Relaxed structures: Mg7Li

In Mg7Li, one Mg atom in 21 (site 2 of 3) was replaced by Ag or Pb. All runs used one cell of 24 atoms, in which the atoms and the lattice relaxed.

Ag substituting for Mg (site 2 of 3) in Mg7Li (P-6m2), 1 in 21, relaxed in PBEsol (VASP):
24
Lattice="6.2623 0.0061 -5.0359 -3.1457 -5.4486 -5.0475 -3.1259 5.4263 -5.0359" pbc="T T T"
Mg -1.558 -0.896 -12.615
Mg 1.548 -0.905 -12.608
Mg -3.116 -0.007 -10.079
Mg 1.578 2.74 -10.082
Mg 1.519 -2.672 -10.026
Li 0.018 -0.006 -10.047
Mg 3.07 -0.038 -10.025
Mg 0.005 -3.595 -7.568
Mg 3.113 -3.6 -7.552
Ag 1.572 -0.919 -7.56
Mg 4.664 -0.912 -7.567
Mg 0.066 1.703 -7.576
Mg -3.104 1.781 -7.56
Mg 3.107 1.778 -7.552
Mg -1.452 -0.925 -7.543
Mg 1.558 -2.656 -5.095
Li 0.004 -0.029 -5.072
Mg 3.065 0.004 -5.093
Mg -1.593 -2.753 -5.037
Li 6.236 0.021 -5.036
Mg -1.561 2.686 -5.041
Mg 1.534 2.736 -5.036
Mg 1.549 -0.904 -2.511
Mg -0.012 1.781 -2.504

Pb substituting for Mg (site 2 of 3) in Mg7Li (P-6m2), 1 in 21, relaxed in PBEsol (VASP):
24
Lattice="6.3312 0.0004 -5.1033 -3.1683 -5.4877 -5.1062 -3.1652 5.4832 -5.1033" pbc="T T T"
Mg -1.564 -0.893 -12.75
Mg 1.565 -0.907 -12.757
Mg 0.017 1.796 -12.757
Mg 1.581 -2.757 -10.222
Mg -3.157 -0.005 -10.21
Li 0.01 0.006 -10.205
Mg -1.569 2.722 -10.201
Mg 1.583 2.751 -10.205
Mg -0.026 -3.673 -7.654
Mg -1.596 -0.917 -7.665
Pb 1.538 -0.891 -7.656
Mg -3.159 1.821 -7.656
Mg 3.166 1.855 -7.658
Mg -0.006 1.837 -7.648
Mg -1.593 -2.751 -5.107
Mg -3.144 -0.006 -5.112
Li -0.003 -0.016 -5.107
Mg 3.175 0.005 -5.091
Li 6.32 0.007 -5.103
Mg -1.577 2.733 -5.103
Mg 1.574 2.747 -5.103
Mg -1.549 -0.916 -2.556
Mg 1.566 -0.906 -2.556
Mg -0.011 1.797 -2.562
